Computed properties of PtIr3Sn4 (R3)

PtIr3Sn4 was derived from CoNi3Si4 (R3; itself made from NiSi by substitution) by replacing Si by Sn, then replacing Ni by Ir, then replacing Co by Pt.

Structure relaxed by PBEsol in our DFT code. Relaxed separately: the machine-learned potential PET-OMat-S.

Computing times, on virtual CPUs of a shared Intel Xeon (Granite Rapids) server
Method | k-points | One run
PBEsol (our DFT code) | 8×8×8 | 2.5 min on 2 CPUs
r2SCAN (our DFT code) | 8×8×8 | 3.2 min on 1 CPU
PET-OMat-S | n/a | under 1 s on 1 CPU
One run is the wall time to compute the 8-atom cell from scratch, at fixed geometry with those k-points, plus any analysis of its bands, orbitals and charges, which differs between methods.

The density of states is a broadened average over interpolated bands, and can be 20% or more from the value at the Fermi level itself.

The crystal is trigonal, R3 (No. 146, hexagonal axes), with a = 7.026 Å, c = 10.017 Å. Its sites are Sn 3a (0, 0, 0.6712), 9b (0.0698, 0.3082, 0.1116); Pt 3a (0, 0, 0.2936); Ir 9b (0.6332, 0.0796, 0.2335).

Method | Formation energy (eV/atom) | Volume per atom (Å³) | Bulk modulus (GPa) | Density of states at E_F (states/eV per atom)
PBEsol | −0.150 | 17.84 | n/a | 0.46
PET-OMat-S | −0.153 | 18.70 | 141 | n/a

It has no band gap in PBEsol. Local-orbital PBEsol in the program CP2K disagrees on the formation energy, giving 0.049 eV/atom.

At 0 K, PET-OMat-S finds no imaginary vibration in a supercell of 64 atoms.